Relaxed structures: TiMnS4

Sheets with different numbers of (001) layers were taken from layered TiMnS4, stacked as in the bulk. Indices refer to the conventional cell of the ordered crystal (P2/m). On the hexagonal axes of the simpler crystal in which Ti and Mn aren't told apart, (001) is of the type {0001}. Each sheet stands free in vacuum, and its atoms and in-plane lattice relaxed.

TiMnS4 (P2/m), spin-polarized, relaxed in rVV10 (our DFT code):
{"group": "P2/m", "cell": {"a": 5.819, "b": 3.392, "c": 6.17, "beta": 107.85}, "sites": [["Mn", "1a", 0, 0, 0], ["S", "2m", 0.2473, 0, 0.7582], ["S", "2n", 0.2319, 0.5, 0.2353], ["Ti", "1e", 0.5, 0.5, 0]]}

TiMnS4 (P2/m), spin-polarized, relaxed in BEEF-vdW (VASP):
{"group": "P2/m", "cell": {"a": 5.815, "b": 3.391, "c": 6.562, "beta": 107.01}, "sites": [["Mn", "1a", 0, 0, 0], ["S", "2m", 0.2521, 0, 0.7754], ["S", "2n", 0.2278, 0.5, 0.2184], ["Ti", "1e", 0.5, 0.5, 0]]}

A sheet of TiMnS4 (P2/m), 1 layer, spin-polarized, relaxed in r2SCAN+rVV10 (our DFT code):
6
Lattice="5.8022 0 0 0 3.3767 0 0 0 15.8399" pbc="T T F"
S 1.892 0 6.524
S 4.897 1.688 6.56
Mn 0 0 7.92
Ti 2.901 1.688 7.92
S 3.911 0 9.316
S 0.906 1.688 9.279

A sheet of TiMnS4 (P2/m), 1 layer, spin-polarized, relaxed in rVV10 (our DFT code):
6
Lattice="5.8123 0 0 0 3.3889 0 0 0 15.8399" pbc="T T F"
S 1.893 0 6.496
S 4.909 1.694 6.537
Mn 0 0 7.92
Ti 2.906 1.694 7.92
S 3.919 0 9.344
S 0.903 1.694 9.302

A sheet of TiMnS4 (P2/m), 1 layer, spin-polarized, relaxed in BEEF-vdW (VASP):
6
Lattice="5.8079 0 0 0 3.3878 0 0 0 15.8399" pbc="T T F"
S 1.894 0 6.508
S 4.904 1.694 6.549
Mn 0 0 7.92
Ti 2.904 1.694 7.92
S 3.914 0 9.332
S 0.904 1.694 9.291

A sheet of TiMnS4 (P2/m), 2 layers, spin-polarized, relaxed in r2SCAN+rVV10 (our DFT code):
12
Lattice="5.8027 0 0 0 3.3777 0 0 0 21.7129" pbc="T T F"
S 1.895 0 6.507
S 4.901 1.689 6.55
Mn 0.005 0 7.906
Ti 2.899 1.689 7.907
S 3.913 0 9.298
S 0.91 1.689 9.27
S 0 0 12.415
S 3.003 1.689 12.443
Mn 3.908 0 13.807
Ti 1.014 1.689 13.805
S 2.017 0 15.206
S 4.814 1.689 15.163

A sheet of TiMnS4 (P2/m), 2 layers, spin-polarized, relaxed in rVV10 (our DFT code):
12
Lattice="5.8135 0 0 0 3.39 0 0 0 21.7129" pbc="T T F"
S 1.892 0 6.482
S 4.911 1.695 6.53
Mn 0.001 0 7.911
Ti 2.901 1.695 7.91
S 3.918 0 9.327
S 0.905 1.695 9.296
S 0.002 0 12.386
S 3.015 1.695 12.417
Mn 3.919 0 13.802
Ti 1.019 1.695 13.803
S 2.027 0 15.231
S 4.822 1.695 15.182

A sheet of TiMnS4 (P2/m), 2 layers, spin-polarized, relaxed in BEEF-vdW (VASP):
12
Lattice="5.81 0 0 0 3.3889 0 0 0 21.7129" pbc="T T F"
S 1.906 0 6.283
S 4.919 1.694 6.329
Mn 0.013 0 7.698
Ti 2.912 1.694 7.697
S 3.926 0 9.105
S 0.917 1.694 9.071
S 5.802 0 12.608
S 3 1.694 12.642
Mn 3.905 0 14.015
Ti 1.005 1.694 14.016
S 2.011 0 15.43
S 4.809 1.694 15.384
